Relaxed structures: Au

In pure Au, every Au atom was replaced by Ni or Ag. Each began in the structure of Au, and the atoms and the lattice relaxed within its symmetry.

Au (C2/m), relaxed in PBE (VASP):
{"group": "C2/m", "cell": {"a": 4.585, "b": 3.409, "c": 2.919, "beta": 127.4}, "sites": [["Au", "2c", 0, 0, 0.5]]}

Ag (C2/m), relaxed in PBE (VASP):
{"group": "C2/m", "cell": {"a": 4.117, "b": 4.166, "c": 2.906, "beta": 134.35}, "sites": [["Ag", "2c", 0, 0, 0.5]]}
